Relaxed structures: WSeS

In WSeS, every W atom was replaced by V, Nb or Mo. Each began in the structure of WSeS, and the atoms and the lattice relaxed within its symmetry.

VSeS (P-6m2), spin-polarized, relaxed in PBE+D3(BJ):
{"group": "P-6m2", "cell": {"a": 3.211, "c": 24.016}, "sites": [["S", "2g", 0, 0, 0.3214], ["S", "2h", "1/3", "2/3", 0.4392], ["Se", "2g", 0, 0, 0.1936], ["Se", "2h", "1/3", "2/3", 0.0673], ["V", "1a", 0, 0, 0], ["V", "1b", 0, 0, 0.5], ["V", "2h", "1/3", "2/3", 0.2627]]}

VSeS (P-6m2), held on the lattice of WSeS, spin-polarized, relaxed in PBE+D3(BJ):
{"group": "P-6m2", "cell": {"a": 3.215, "c": 24.951}, "sites": [["S", "2g", 0, 0, 0.3198], ["S", "2h", "1/3", "2/3", 0.4411], ["Se", "2g", 0, 0, 0.1963], ["Se", "2h", "1/3", "2/3", 0.0651], ["V", "1a", 0, 0, 0], ["V", "1b", 0, 0, 0.5], ["V", "2h", "1/3", "2/3", 0.2631]]}
